ErAuH2F2 (R3m)

This crystal was modelled from LuAgH2F2 (R3m; itself made from CaF2 by substitution) by replacing Ag by Au, then replacing Lu by Er.

We optimised the atoms and lattice with plane-wave PBE+D3(BJ) in VASP, keeping the symmetry.

Computing times, on virtual CPUs of a shared server
Method | k-points | One run
PBE+D3(BJ) (VASP) | 8×8×8 | 5.6 min on 12 CPUs
One run is the wall time to compute the 6-atom cell from scratch, at fixed geometry with those k-points, plus any analysis of its bands, orbitals and charges, which differs between methods.

A machine-learned potential finds that this structure, once disturbed, distorts and gains at least 225 meV per atom. PBE+D3(BJ): The 4f electrons are frozen in the core as in Lu3+, so there are no 4f levels or moments; without U the 4f levels lie too near the Fermi level. The spins were started parallel, and another order may lie lower.

The crystal is trigonal, R3m (No. 160, hexagonal axes), with a = 3.462 Å, c = 25.423 Å. Its sites are H 3a (0, 0, 0.1430), 3a (0, 0, 0.6330); F 3a (0, 0, 0.3590), 3a (0, 0, 0.9020); Au 3a (0, 0, 0.4811); Er 3a (0, 0, 0.9818). Er has 4 F at 2.03 to 2.29 and 3 H at 2.04 Å.

Spin moment per atom (μB): PBE+D3(BJ) gives 0.47
Volume per atom (Å³): PBE+D3(BJ) gives 14.66

It has no band gap in PBE+D3(BJ).